Crystal record: Fe14CoNi (Cmmm)

The starting structure is that of Fe7Co (Im-3m), with half of the Co replaced by Ni in one ordered arrangement.

How was it computed?
Structure relaxed by PBE in the program VASP. Relaxed separately: the machine-learned potential MACE-MPA-0.

Computing times, on virtual CPUs of a shared server
Method | k-points | One run
PBE (VASP) | 7×7×4 | 3.9 min on 16 CPUs
MACE-MPA-0 | n/a | under 1 s on 1 CPU
One run is the wall time to compute the 16-atom cell from scratch, at fixed geometry with those k-points, plus any analysis of its bands, orbitals and charges, which differs between methods.

The density of states is a broadened average over interpolated bands, and can be 20% or more from the value at the Fermi level itself. The spins were started parallel, and another order may lie lower.

What does the calculation predict?
Property | PBE | MACE-MPA-0
Formation energy (eV/atom) | −0.007 | 0.005
Spin moment per atom (μB) | 2.30 | n/a
Volume per atom (Å³) | 11.54 | 11.83
Bulk modulus (GPa) | n/a | 200
Density of states within 0.4 eV of E_F (states/eV per atom) | 0.86 | n/a

It has no band gap in PBE, and the states at the Fermi level are mainly Fe d.

What is known of its stability?
At 0 K, MACE-MPA-0 finds no imaginary vibration in a supercell of 64 atoms.

Where are the atoms?
The crystal is orthorhombic (Cmmm). Its primitive cell in POSCAR format:
Fe14CoNi
1.0
-4.9307 0 0
1.65 -4.6465 0
0 0 8.0599
Fe Co Ni
14 1 1
Direct
0.5 0.5 0
0.2508 0.7492 0.2506
0.7492 0.2508 0.2506
0 0.5 0
0.5 0 0
0.7524 0.7524 0.2485
0.2476 0.2476 0.2485
0 0 0.5
0.7492 0.2508 0.7494
0.2508 0.7492 0.7494
0.5 0 0.5
0 0.5 0.5
0.2476 0.2476 0.7515
0.7524 0.7524 0.7515
0 0 0
0.5 0.5 0.5